Relaxed structures: NbPdSi

A uniaxial stress strained NbPdSi along [100]. Positive strain is tensile. Indices refer to the conventional cell of the ordered crystal (Pnma). The atoms and the rest of the lattice relaxed, so that the only stress is the imposed one.

NbPdSi (Pnma), relaxed in r2SCAN+D3(BJ)+SOC:
{"group": "Pnma", "cell": {"a": 6.426, "b": 3.735, "c": 7.413}, "sites": [["Nb", "4c", 0.0276, 0.25, 0.1641], ["Pd", "4c", 0.1479, 0.25, 0.5624], ["Si", "4c", 0.2312, 0.75, 0.3695]]}

NbPdSi (Pnma), -1% uniaxial strain along [100], relaxed in r2SCAN:
{"group": "Pnma", "cell": {"a": 6.4, "b": 3.772, "c": 7.46}, "sites": [["Nb", "4c", 0.0276, 0.25, 0.1648], ["Pd", "4c", 0.1481, 0.25, 0.5628], ["Si", "4c", 0.2315, 0.75, 0.3702]]}

NbPdSi (Pnma), -1% uniaxial strain along [100], relaxed in PBEsol:
{"group": "Pnma", "cell": {"a": 6.343, "b": 3.769, "c": 7.415}, "sites": [["Nb", "4c", 0.0279, 0.25, 0.1665], ["Pd", "4c", 0.1485, 0.25, 0.5623], ["Si", "4c", 0.2328, 0.75, 0.3708]]}

NbPdSi (Pnma), -1% uniaxial strain along [100], relaxed in r2SCAN+D3(BJ)+SOC:
{"group": "Pnma", "cell": {"a": 6.362, "b": 3.756, "c": 7.42}, "sites": [["Nb", "4c", 0.0278, 0.25, 0.1654], ["Pd", "4c", 0.1481, 0.25, 0.5625], ["Si", "4c", 0.2321, 0.75, 0.3702]]}

NbPdSi (Pnma), -1% uniaxial strain along [100], relaxed in HSE06:
{"group": "Pnma", "cell": {"a": 6.395, "b": 3.752, "c": 7.436}, "sites": [["Nb", "4c", 0.0273, 0.25, 0.1637], ["Pd", "4c", 0.1485, 0.25, 0.5628], ["Si", "4c", 0.231, 0.75, 0.3697]]}

NbPdSi (Pnma), -1% uniaxial strain along [100], relaxed in HISS:
{"group": "Pnma", "cell": {"a": 6.394, "b": 3.734, "c": 7.416}, "sites": [["Nb", "4c", 0.0269, 0.25, 0.1634], ["Pd", "4c", 0.1487, 0.25, 0.5628], ["Si", "4c", 0.2305, 0.75, 0.3693]]}

NbPdSi (Pnma), +1% uniaxial strain along [100], relaxed in r2SCAN:
{"group": "Pnma", "cell": {"a": 6.529, "b": 3.731, "c": 7.445}, "sites": [["Nb", "4c", 0.0272, 0.25, 0.1622], ["Pd", "4c", 0.1478, 0.25, 0.5623], ["Si", "4c", 0.2299, 0.75, 0.3688]]}

NbPdSi (Pnma), +1% uniaxial strain along [100], relaxed in PBEsol:
{"group": "Pnma", "cell": {"a": 6.471, "b": 3.726, "c": 7.4}, "sites": [["Nb", "4c", 0.0273, 0.25, 0.1637], ["Pd", "4c", 0.148, 0.25, 0.5619], ["Si", "4c", 0.231, 0.75, 0.3693]]}

NbPdSi (Pnma), +1% uniaxial strain along [100], relaxed in r2SCAN+D3(BJ)+SOC:
{"group": "Pnma", "cell": {"a": 6.49, "b": 3.714, "c": 7.406}, "sites": [["Nb", "4c", 0.0273, 0.25, 0.1627], ["Pd", "4c", 0.1477, 0.25, 0.5621], ["Si", "4c", 0.2304, 0.75, 0.3688]]}

NbPdSi (Pnma), +1% uniaxial strain along [100], relaxed in HSE06:
{"group": "Pnma", "cell": {"a": 6.525, "b": 3.71, "c": 7.424}, "sites": [["Nb", "4c", 0.0268, 0.25, 0.1609], ["Pd", "4c", 0.1484, 0.25, 0.5623], ["Si", "4c", 0.2293, 0.75, 0.3682]]}

NbPdSi (Pnma), +1% uniaxial strain along [100], relaxed in HISS:
{"group": "Pnma", "cell": {"a": 6.523, "b": 3.692, "c": 7.404}, "sites": [["Nb", "4c", 0.0266, 0.25, 0.1608], ["Pd", "4c", 0.1486, 0.25, 0.5623], ["Si", "4c", 0.229, 0.75, 0.368]]}

NbPdSi (Pnma), +2% uniaxial strain along [100], relaxed in r2SCAN:
{"group": "Pnma", "cell": {"a": 6.594, "b": 3.711, "c": 7.438}, "sites": [["Nb", "4c", 0.0271, 0.25, 0.1609], ["Pd", "4c", 0.1477, 0.25, 0.562], ["Si", "4c", 0.2293, 0.75, 0.3681]]}

NbPdSi (Pnma), +2% uniaxial strain along [100], relaxed in PBEsol:
{"group": "Pnma", "cell": {"a": 6.535, "b": 3.706, "c": 7.393}, "sites": [["Nb", "4c", 0.0272, 0.25, 0.1624], ["Pd", "4c", 0.1478, 0.25, 0.5617], ["Si", "4c", 0.2303, 0.75, 0.3686]]}

NbPdSi (Pnma), +2% uniaxial strain along [100], relaxed in r2SCAN+D3(BJ)+SOC:
{"group": "Pnma", "cell": {"a": 6.554, "b": 3.694, "c": 7.4}, "sites": [["Nb", "4c", 0.0272, 0.25, 0.1615], ["Pd", "4c", 0.1475, 0.25, 0.5619], ["Si", "4c", 0.2297, 0.75, 0.3681]]}

NbPdSi (Pnma), +2% uniaxial strain along [100], relaxed in HSE06:
{"group": "Pnma", "cell": {"a": 6.589, "b": 3.689, "c": 7.42}, "sites": [["Nb", "4c", 0.0267, 0.25, 0.1597], ["Pd", "4c", 0.1483, 0.25, 0.562], ["Si", "4c", 0.2287, 0.75, 0.3675]]}

NbPdSi (Pnma), +2% uniaxial strain along [100], relaxed in HISS:
{"group": "Pnma", "cell": {"a": 6.587, "b": 3.672, "c": 7.4}, "sites": [["Nb", "4c", 0.0266, 0.25, 0.1596], ["Pd", "4c", 0.1486, 0.25, 0.562], ["Si", "4c", 0.2285, 0.75, 0.3672]]}

NbPdSi (Pnma), +2% uniaxial strain along [100], other dimensions held, relaxed in r2SCAN:
{"group": "Pnma", "cell": {"a": 6.594, "b": 3.751, "c": 7.452}, "sites": [["Nb", "4c", 0.027, 0.25, 0.1617], ["Pd", "4c", 0.148, 0.25, 0.562], ["Si", "4c", 0.2296, 0.75, 0.3689]]}

NbPdSi (Pnma), +2% uniaxial strain along [100], other dimensions held, relaxed in PBEsol:
{"group": "Pnma", "cell": {"a": 6.535, "b": 3.747, "c": 7.407}, "sites": [["Nb", "4c", 0.0271, 0.25, 0.1633], ["Pd", "4c", 0.1481, 0.25, 0.5616], ["Si", "4c", 0.2307, 0.75, 0.3694]]}

NbPdSi (Pnma), +2% uniaxial strain along [100], other dimensions held, relaxed in r2SCAN+D3(BJ)+SOC:
{"group": "Pnma", "cell": {"a": 6.554, "b": 3.734, "c": 7.414}, "sites": [["Nb", "4c", 0.0271, 0.25, 0.1623], ["Pd", "4c", 0.1478, 0.25, 0.5618], ["Si", "4c", 0.2301, 0.75, 0.3689]]}

NbPdSi (Pnma), +2% uniaxial strain along [100], other dimensions held, relaxed in HSE06:
{"group": "Pnma", "cell": {"a": 6.589, "b": 3.731, "c": 7.43}, "sites": [["Nb", "4c", 0.0266, 0.25, 0.1606], ["Pd", "4c", 0.1486, 0.25, 0.5618], ["Si", "4c", 0.2291, 0.75, 0.3684]]}

NbPdSi (Pnma), +2% uniaxial strain along [100], other dimensions held, relaxed in HISS:
{"group": "Pnma", "cell": {"a": 6.587, "b": 3.713, "c": 7.41}, "sites": [["Nb", "4c", 0.0265, 0.25, 0.1604], ["Pd", "4c", 0.1489, 0.25, 0.5618], ["Si", "4c", 0.2288, 0.75, 0.3681]]}
